Computed properties of FeZn2Al4Ga2 (Amm2)

FeZn2Al4Ga2 was built from FeZn2Al6 (P-62m) by replacing 33.3% of the Al by Ga in an ordered pattern.

VASP relaxed the cell in r2SCAN, with PBE PAW potentials (Al, Fe, Zn, Ga_d), a 450 eV cutoff, Gaussian smearing of 0.1 eV. That geometry also served for the hybrid HSE06 (VASP). A copy was also relaxed with PBEsol (VASP) and the machine-learned potential PET-OMat-S.

Computing times, on virtual CPUs of a shared Intel Xeon server
Method | k-points | One run
r2SCAN (VASP) | 5×5×10 | not given
r2SCAN (GPAW) | 5×5×10 | 4.5 min on 8 CPUs
PBEsol (VASP) | 5×5×10 | not given
MS-B86bl (VASP) | 5×5×10 | not given
MS2 (VASP) | 5×5×10 | not given
HSE06 (VASP) | 6×6×10 | not given
PET-OMat-S | n/a | under 1 s on 1 CPU
One run is the wall time to compute the 9-atom cell from scratch, at fixed geometry with those k-points, plus any analysis of its bands, orbitals and charges, which differs between methods. HSE06 (VASP) takes its exact exchange from every second k-point along each axis.

The properties listed below are for a state with no moment on Fe. HSE06 tends to make a metal's bands too wide and its moments too large, so a GGA is often nearer to measurement. The density of states is a broadened average over interpolated bands, and can be 20% or more from the value at the Fermi level itself.

Orthorhombic, Amm2 (No. 38), with a = 3.049 Å, b = 12.322 Å, c = 7.086 Å
Al 2a (0, 0, 0.363), 2b (1/2, 0, 0.735), 4e (1/2, 0.1334, 0.133)
Ga 4d (0, 0.3173, 0.318)
Fe 2a (0, 0, 0.002)
Zn 4e (1/2, 0.1660, 0.499)

Property | r2SCAN | HSE06 | PBEsol | PET-OMat-S
Formation energy (eV/atom) | 0.016 | n/a | −0.076 | −0.081
Volume per atom (Å³) | 14.79 | n/a | 14.84 | 15.46
Bulk modulus (GPa) | n/a | n/a | n/a | 79
Density of states within 0.4 eV of E_F (states/eV per atom) | 0.39 | 0.29 | 0.46 | n/a

It has no band gap in r2SCAN. It has none in HSE06 either. LDA in the program GPAW has no result, as it didn't converge within the allowed steps.

At 0 K, PET-OMat-S finds no imaginary vibration in a supercell of 36 atoms.